Tetragonal Pt4In3Al from first principles

This crystal was modelled from Pt4Zn3Ga (I4/mmm) by replacing Zn by In, then replacing Ga by Al.

Method
Structure relaxed by PBEsol in a DFT program. Relaxed separately: the hybrid HSE06, the machine-learned potential PET-OMAD-S and r2SCAN.

Computing times, on virtual CPUs of a shared AMD EPYC server
Method | k-points | One run
PBEsol | 9×9×9 | 53 s on 1 CPU
r2SCAN | 9×9×9 | 69 s on 1 CPU
HSE06 | 7×7×7 | 40 s on 8 CPUs
PET-OMAD-S | n/a | under 1 s on 1 CPU
One run is the wall time to compute the 8-atom cell from scratch, at fixed geometry with those k-points, plus any analysis of its bands, orbitals and charges, which differs between methods.

A machine-learned potential finds that this structure, once disturbed, distorts and gains at least 45 meV per atom. PBEsol: This metal's shear constants change too much with the k-mesh or smearing to give. HSE06 tends to make a metal's bands too wide and its moments too large, so a GGA is often nearer to measurement. The density of states is a broadened average over interpolated bands, and can be 20% or more from the value at the Fermi level itself. A review of the runs doubts the bulk modulus from PET-OMAD-S, as this method may have relaxed the cell to another structure than the given one.

Structure
The crystal is tetragonal, I4/mmm (No. 139), with a = 4.461 Å, c = 13.446 Å. Its sites are In 2a (0, 0, 0), 4e (0, 0, 0.2510); Al 2b (0, 0, 1/2); Pt 8g (0, 1/2, 0.1154).

Stability
At 0 K, PET-OMAD-S finds no imaginary vibration in a supercell of 16 atoms.

Properties
Property | PBEsol | HSE06 | PET-OMAD-S | r2SCAN
Formation energy (eV/atom) | −0.495 | −0.672 | −0.493 | −0.564
Volume per atom (Å³) | 16.72 | 16.90 | 16.74 | 16.94
Bulk modulus (GPa) | n/a | n/a | 156 | n/a
Density of states at E_F (states/eV per atom) | 0.37 | 0.26 | n/a | 0.33
Highest phonon at Γ (cm⁻¹) | 238 | n/a | 275 | 233

It has no band gap in PBEsol. It has none in HSE06 either.